LiInTi2O6 (R3)

The starting structure is that of NiTiO3 (R-3), with Ni replaced by equal parts of Li and In in one ordered arrangement.

How was it computed?
PBEsol: plane-wave DFT (VASP), gave the structure
PBE+U: local-orbital DFT (SIESTA; U = 3 eV on Ti 3d), at the PBEsol geometry
SevenNet-0: machine-learned potential, relaxed for itself
r2SCAN: meta-GGA DFT (VASP), at the PBEsol geometry

Computing times, on virtual CPUs of a shared server
Method | k-points | One run
PBEsol (VASP) | 6×6×6 | not given
PBE+U (SIESTA) | 6×6×6 | 90 s on 4 CPUs
r2SCAN (VASP) | 6×6×6 | not given
SevenNet-0 | n/a | under 1 s on 1 CPU
One run is the wall time to compute the 10-atom cell from scratch, at fixed geometry with those k-points, plus any analysis of its bands, orbitals and charges, which differs between methods.

In PBEsol, the conduction edge lies off the points of symmetry and was only roughly located, which at times puts the electron mass 10% or more off.

Where are the atoms?
The crystal is trigonal (R3). Its primitive cell in extended XYZ format, in Å:
10
Lattice="-2.5542 -1.4747 -4.7588 0 2.9493 -4.7588 2.5542 -1.4747 -4.7588" pbc="T T T"
Li 0 0 -9.043
O 1.888 -0.066 -8.258
O -1.002 -1.602 -8.258
O -0.887 1.669 -8.258
O -1.879 0.063 -6.057
O 0.994 1.595 -6.057
O 0.885 -1.659 -6.057
Ti 0 0 -2.112
Ti 0 0 -12.197
In 0 0 -5.084

Li has 6 O at 2.05 to 2.36 Å; Ti has 6 O at 1.87 to 2.09 Å; In has 6 O at 2.12 to 2.22 Å.

What does the calculation predict?
Property | Method and value
Band gap (eV) | PBEsol gives 3.35, PBE+U gives 3.69, r2SCAN gives 3.86
Formation energy (eV/atom) | PBEsol gives −2.660, SevenNet-0 gives −2.587
Volume per atom (Å³) | PBEsol gives 10.75, SevenNet-0 gives 11.15
Bulk modulus (GPa) | SevenNet-0 gives 121
Harmonic-mean electron mass (m_e) | PBEsol gives 2.586

In PBEsol the gap is nearly direct; the valence edge is mainly O p; the conduction edge is mainly Ti d.

What is known of its stability?
At 0 K, SevenNet-0 finds no imaginary vibration in a supercell of 80 atoms.